Relaxed structures: Ti4SiN3

The amount of Sn in Ti4SiN3 was varied, by putting it in place of one Si atom in cells of 48 and 32 atoms. In each cell the atoms and the lattice relaxed.

Ti4SiN3 (P63/mmc), relaxed in r2SCAN (VASP):
{"group": "P6_3/mmc", "cell": {"a": 2.994, "c": 22.532}, "sites": [["N", "2a", 0, 0, 0], ["N", "4f", "1/3", "2/3", 0.6089], ["Si", "2c", "1/3", "2/3", 0.25], ["Ti", "4e", 0, 0, 0.1605], ["Ti", "4f", "1/3", "2/3", 0.0552]]}

Ti4SiN3 (P63/mmc), relaxed in SOGGA (VASP):
{"group": "P6_3/mmc", "cell": {"a": 2.961, "c": 22.393}, "sites": [["N", "2a", 0, 0, 0], ["N", "4f", "1/3", "2/3", 0.6088], ["Si", "2c", "1/3", "2/3", 0.25], ["Ti", "4e", 0, 0, 0.1598], ["Ti", "4f", "1/3", "2/3", 0.0551]]}

Sn substituting for Si in Ti4SiN3 (P63/mmc), 16.7% Sn, relaxed in r2SCAN (VASP):
{"group": "P-62m", "cell": {"a": 5.202, "c": 22.719}, "sites": [["N", "2e", 0, 0, 0.3604], ["N", "4h", "1/3", "2/3", 0.3604], ["N", "6i", 0, 0.3308, 0.1447], ["N", "6i", 0, 0.6667, 0.2526], ["Si", "2c", "1/3", "2/3", 0], ["Si", "3g", 0, 0.3333, 0.5], ["Sn", "1a", 0, 0, 0], ["Ti", "2e", 0, 0, 0.1972], ["Ti", "4h", "1/3", "2/3", 0.1981], ["Ti", "6i", 0, 0.3327, 0.3074], ["Ti", "6i", 0, 0.658, 0.094], ["Ti", "6i", 0, 0.6667, 0.4115]]}

Sn substituting for Si in Ti4SiN3 (P63/mmc), 16.7% Sn, relaxed in PBEsol (VASP):
{"group": "P-62m", "cell": {"a": 5.159, "c": 22.595}, "sites": [["N", "2e", 0, 0, 0.3603], ["N", "4h", "1/3", "2/3", 0.3603], ["N", "6i", 0, 0.3309, 0.1446], ["N", "6i", 0, 0.6666, 0.2525], ["Si", "2c", "1/3", "2/3", 0], ["Si", "3g", 0, 0.3334, 0.5], ["Sn", "1a", 0, 0, 0], ["Ti", "2e", 0, 0, 0.1974], ["Ti", "4h", "1/3", "2/3", 0.198], ["Ti", "6i", 0, 0.333, 0.3072], ["Ti", "6i", 0, 0.6591, 0.0946], ["Ti", "6i", 0, 0.6667, 0.4108]]}

Sn substituting for Si in Ti4SiN3 (P63/mmc), 16.7% Sn, relaxed in SOGGA (VASP):
{"group": "P-62m", "cell": {"a": 5.144, "c": 22.565}, "sites": [["N", "2e", 0, 0, 0.3602], ["N", "4h", "1/3", "2/3", 0.3602], ["N", "6i", 0, 0.3309, 0.1447], ["N", "6i", 0, 0.6666, 0.2525], ["Si", "2c", "1/3", "2/3", 0], ["Si", "3g", 0, 0.3334, 0.5], ["Sn", "1a", 0, 0, 0], ["Ti", "2e", 0, 0, 0.1975], ["Ti", "4h", "1/3", "2/3", 0.198], ["Ti", "6i", 0, 0.333, 0.3072], ["Ti", "6i", 0, 0.6592, 0.0946], ["Ti", "6i", 0, 0.6667, 0.4107]]}

Sn substituting for Si in Ti4SiN3 (P63/mmc), 25% Sn, relaxed in r2SCAN (VASP):
{"group": "P-6m2", "cell": {"a": 3.009, "c": 45.577}, "sites": [["N", "2g", 0, 0, 0.184], ["N", "2g", 0, 0, 0.3232], ["N", "2h", "1/3", "2/3", 0.0766], ["N", "2h", "1/3", "2/3", 0.4305], ["N", "2i", "2/3", "1/3", 0.1304], ["N", "2i", "2/3", "1/3", 0.3768], ["Si", "1b", 0, 0, 0.5], ["Si", "2h", "1/3", "2/3", 0.2536], ["Sn", "1a", 0, 0, 0], ["Ti", "2g", 0, 0, 0.103], ["Ti", "2g", 0, 0, 0.4041], ["Ti", "2h", "1/3", "2/3", 0.1578], ["Ti", "2h", "1/3", "2/3", 0.3496], ["Ti", "2i", "2/3", "1/3", 0.0516], ["Ti", "2i", "2/3", "1/3", 0.2095], ["Ti", "2i", "2/3", "1/3", 0.2977], ["Ti", "2i", "2/3", "1/3", 0.4559]]}

Sn substituting for Si in Ti4SiN3 (P63/mmc), 25% Sn, relaxed in PBEsol (VASP):
{"group": "P-6m2", "cell": {"a": 2.984, "c": 45.318}, "sites": [["N", "2g", 0, 0, 0.1839], ["N", "2g", 0, 0, 0.3231], ["N", "2h", "1/3", "2/3", 0.0764], ["N", "2h", "1/3", "2/3", 0.4304], ["N", "2i", "2/3", "1/3", 0.1303], ["N", "2i", "2/3", "1/3", 0.3768], ["Si", "1b", 0, 0, 0.5], ["Si", "2h", "1/3", "2/3", 0.2535], ["Sn", "1a", 0, 0, 0], ["Ti", "2g", 0, 0, 0.1029], ["Ti", "2g", 0, 0, 0.4039], ["Ti", "2h", "1/3", "2/3", 0.1576], ["Ti", "2h", "1/3", "2/3", 0.3495], ["Ti", "2i", "2/3", "1/3", 0.0517], ["Ti", "2i", "2/3", "1/3", 0.2091], ["Ti", "2i", "2/3", "1/3", 0.298], ["Ti", "2i", "2/3", "1/3", 0.4555]]}

Sn substituting for Si in Ti4SiN3 (P63/mmc), 25% Sn, relaxed in SOGGA (VASP):
{"group": "P-6m2", "cell": {"a": 2.976, "c": 45.255}, "sites": [["N", "2g", 0, 0, 0.1838], ["N", "2g", 0, 0, 0.3231], ["N", "2h", "1/3", "2/3", 0.0764], ["N", "2h", "1/3", "2/3", 0.4304], ["N", "2i", "2/3", "1/3", 0.1302], ["N", "2i", "2/3", "1/3", 0.3767], ["Si", "1b", 0, 0, 0.5], ["Si", "2h", "1/3", "2/3", 0.2535], ["Sn", "1a", 0, 0, 0], ["Ti", "2g", 0, 0, 0.1029], ["Ti", "2g", 0, 0, 0.4039], ["Ti", "2h", "1/3", "2/3", 0.1575], ["Ti", "2h", "1/3", "2/3", 0.3495], ["Ti", "2i", "2/3", "1/3", 0.0517], ["Ti", "2i", "2/3", "1/3", 0.209], ["Ti", "2i", "2/3", "1/3", 0.298], ["Ti", "2i", "2/3", "1/3", 0.4555]]}
